Computed properties of Rb2NiBr4Cl2 (I4/mmm)

The starting structure is a calculated one from the Alexandria database (agm004565230).

How was it computed?
Structure relaxed by r2SCAN in our DFT code. Also run on that structure: the hybrid HSE06 (our DFT code). Relaxed separately: PBEsol (our DFT code) and the machine-learned potential MACE-MPA-0.

Computing times, on virtual CPUs of a shared AMD EPYC server
Method | k-points | One run
r2SCAN (our DFT code) | 7×7×7 | 54 s on 1 CPU
r2SCAN (VASP) | 7×7×7 | not given
PBEsol (our DFT code) | 7×7×7 | 37 s on 1 CPU
r2SCAN+rVV10 (our DFT code) | 7×7×7 | 40 s on 1 CPU
HSE06 (our DFT code) | 4×4×4 | 42 s on 2 CPUs
MACE-MPA-0 | n/a | under 1 s on 1 CPU
PBEsol+DMFT (w2dynamics) | 6×6×6 | not given
One run is the wall time to compute the 9-atom cell from scratch, at fixed geometry with those k-points, plus any analysis of its bands, orbitals and charges, which differs between methods. DMFT's k-points and times are for primitive cells, which can have fewer atoms, and one run covers its bands and all the iterations of its loop.

The properties listed below are for a state with no moment on Ni. The formation energy's elemental references include the Br2 molecule. The density of states is a broadened average over interpolated bands, and can be 20% or more from the value at the Fermi level itself.

Where are the atoms?
data_Rb2NiBr4Cl2
_symmetry_space_group_name_H-M 'I4/mmm'
_symmetry_Int_Tables_number 139
_cell_length_a 7.151
_cell_length_b 7.151
_cell_length_c 10.328
_cell_angle_alpha 90
_cell_angle_beta 90
_cell_angle_gamma 90
loop_
_atom_site_label
_atom_site_fract_x
_atom_site_fract_y
_atom_site_fract_z
Cl1 0 0 0.216
Ni1 0 0 0
Br1 0.2379 0.2379 0
Rb1 0 0.5 0.25

What does the calculation predict?
Property | Method and value
Band gap (eV) | r2SCAN gives 0.10, HSE06 gives 0.80, PBEsol gives 0.00
Formation energy (eV/atom) | r2SCAN gives −1.303, PBEsol gives −1.147, MACE-MPA-0 gives −1.161
Volume per atom (Å³) | r2SCAN gives 29.34, PBEsol gives 27.82, MACE-MPA-0 gives 30.30
Bulk modulus (GPa) | PBEsol gives 14, MACE-MPA-0 gives 11
Density of states at E_F (states/eV per atom) | PBEsol gives 0.21
Shear modulus (GPa) | PBEsol gives 7, MACE-MPA-0 gives 5
Debye temperature from elasticity (K) | PBEsol gives 142, MACE-MPA-0 gives 118

Dynamical mean-field theory (PBEsol+DMFT in w2dynamics; U = 8.9 eV and J = 0.93 eV on Ni d; a static U of 3 eV on Br p and 4 eV on Cl p) describes the paramagnet at 600 K. Such results depend on U and J, and a gap is typically 0.6 eV off. The paramagnet is an insulator, whose states are 1% Ni d just below the gap and 31% just above. It has a gap of about 0.3 eV and no large unscreened d moment.

What is known of its stability?
At 0 K, PBEsol finds no imaginary vibration at the zone centre.